Relaxed structures: HfZr2N3

Biaxial strain was applied to HfZr2N3 in the (100) plane. Positive strain is tensile. Indices refer to the conventional cell of the ordered crystal (Immm). On the cubic axes of the simpler crystal in which Zr and Hf aren't told apart, (100) is of the type {110}. The atoms and the rest of the lattice relaxed, so that the only stress is the imposed one.

HfZr2N3 (Immm), -1% biaxial strain in the (100) plane, relaxed in r2SCAN:
{"group": "Immm", "cell": {"a": 3.249, "b": 4.517, "c": 9.604}, "sites": [["Hf", "2d", 0, 0.5, 0], ["N", "2a", 0, 0, 0], ["N", "4i", 0, 0, 0.339], ["Zr", "4j", 0, 0.5, 0.3316]]}

HfZr2N3 (Immm), -1% biaxial strain in the (100) plane, relaxed in PBEsol:
{"group": "Immm", "cell": {"a": 3.228, "b": 4.488, "c": 9.533}, "sites": [["Hf", "2d", 0, 0.5, 0], ["N", "2a", 0, 0, 0], ["N", "4i", 0, 0, 0.3378], ["Zr", "4j", 0, 0.5, 0.332]]}

HfZr2N3 (Immm), +1% biaxial strain in the (100) plane, relaxed in r2SCAN:
{"group": "Immm", "cell": {"a": 3.206, "b": 4.608, "c": 9.798}, "sites": [["Hf", "2d", 0, 0.5, 0], ["N", "2a", 0, 0, 0], ["N", "4i", 0, 0, 0.3394], ["Zr", "4j", 0, 0.5, 0.3316]]}

HfZr2N3 (Immm), +1% biaxial strain in the (100) plane, relaxed in PBEsol:
{"group": "Immm", "cell": {"a": 3.185, "b": 4.579, "c": 9.726}, "sites": [["Hf", "2d", 0, 0.5, 0], ["N", "2a", 0, 0, 0], ["N", "4i", 0, 0, 0.3381], ["Zr", "4j", 0, 0.5, 0.3321]]}

HfZr2N3 (Immm), +2% biaxial strain in the (100) plane, relaxed in r2SCAN:
{"group": "Immm", "cell": {"a": 3.185, "b": 4.654, "c": 9.895}, "sites": [["Hf", "2d", 0, 0.5, 0], ["N", "2a", 0, 0, 0], ["N", "4i", 0, 0, 0.3398], ["Zr", "4j", 0, 0.5, 0.3316]]}

HfZr2N3 (Immm), +2% biaxial strain in the (100) plane, relaxed in PBEsol:
{"group": "Immm", "cell": {"a": 3.164, "b": 4.624, "c": 9.822}, "sites": [["Hf", "2d", 0, 0.5, 0], ["N", "2a", 0, 0, 0], ["N", "4i", 0, 0, 0.3383], ["Zr", "4j", 0, 0.5, 0.332]]}

HfZr2N3 (Immm), +2% biaxial strain in the (100) plane, other dimensions held, relaxed in r2SCAN:
{"group": "Immm", "cell": {"a": 3.228, "b": 4.654, "c": 9.895}, "sites": [["Hf", "2d", 0, 0.5, 0], ["N", "2a", 0, 0, 0], ["N", "4i", 0, 0, 0.3399], ["Zr", "4j", 0, 0.5, 0.3316]]}

HfZr2N3 (Immm), +2% biaxial strain in the (100) plane, other dimensions held, relaxed in PBEsol:
{"group": "Immm", "cell": {"a": 3.207, "b": 4.624, "c": 9.822}, "sites": [["Hf", "2d", 0, 0.5, 0], ["N", "2a", 0, 0, 0], ["N", "4i", 0, 0, 0.3384], ["Zr", "4j", 0, 0.5, 0.3321]]}
